Computed properties of MnNi2Bi (P4/mmm)

MnNi2Bi was derived from MnNi2As (P4/mmm) by replacing As by Bi.

We optimised the atoms and lattice with plane-wave r2SCAN in VASP, keeping the symmetry. We then ran SOGGA11 (VASP) on the result. For comparison we relaxed it with PBEsol (VASP) and the machine-learned potential PET-OMat-S.

Computing times, on virtual CPUs of a shared Intel Xeon server
Method | k-points | One run
r2SCAN (VASP) | 11×11×6 | not given
r2SCAN (GPAW) | 11×11×6 | 17 min on 8 CPUs
PBEsol (VASP) | 11×11×6 | not given
SOGGA11 (VASP) | 11×11×6 | not given
PET-OMat-S | n/a | under 1 s on 1 CPU
PBEsol+DMFT (w2dynamics) | 16×14×14 | not given
One run is the wall time to compute the 8-atom cell from scratch, at fixed geometry with those k-points, plus any analysis of its bands, orbitals and charges, which differs between methods. DMFT's k-points and times are for primitive cells, which can have fewer atoms, and one run covers its bands and all the iterations of its loop.

r2SCAN tends to overstate a metal's moments. The formation energy's elemental references include antiferromagnetic fcc Mn. SOGGA11 is a GGA of the Minnesota family, which keeps the gradient expansion to second order and was otherwise fitted to molecules. The density of states is a broadened average over interpolated bands, and can be 20% or more from the value at the Fermi level itself. Bulk MnNi2Bi was computed with one antiparallel order, which can lower its symmetry. At its relaxed geometry under PBEsol, the parallel order ends about 135 meV per magnetic atom higher, and no other order was tried.

The crystal is tetragonal (P4/mmm). Its 8-atom cell in extended XYZ format, in Å:
8
Lattice="-4.0844 0 0 0 -4.0844 0 0 0 7.1896" pbc="T T T"
Mn 0 0 0
Mn 0 0 3.595
Ni 0 -2.042 1.797
Ni -2.042 0 1.797
Ni 0 -2.042 5.392
Ni -2.042 0 5.392
Bi -2.042 -2.042 0
Bi -2.042 -2.042 3.595

At 0 K, PET-OMat-S finds no imaginary vibration in a supercell of 32 atoms. In r2SCAN it is unstable against its elements.

Property | Method and value
Formation energy (eV/atom) | r2SCAN gives 0.107, PBEsol gives 0.167, PET-OMat-S gives 0.195
Volume per atom (Å³) | r2SCAN gives 14.99, PBEsol gives 14.20, PET-OMat-S gives 15.10
Bulk modulus (GPa) | PET-OMat-S gives 70
Density of states within 0.4 eV of E_F (states/eV per atom) | r2SCAN gives 0.71, PBEsol gives 0.77, SOGGA11 gives 0.86

It has no band gap in r2SCAN, and the states at the Fermi level are mainly Ni d. Dynamical mean-field theory (PBEsol+DMFT in w2dynamics; U = 6 eV and J = 0.76 eV on Mn d; U = 8.5 eV and J = 0.93 eV on Ni d) describes the paramagnet at 600 K. Such results depend on U and J. The paramagnet is a bad metal, in which d electrons of Mn scatter too strongly to form quasiparticles, so it has no mass enhancement. It has unscreened d moments of up to 3.6 μB.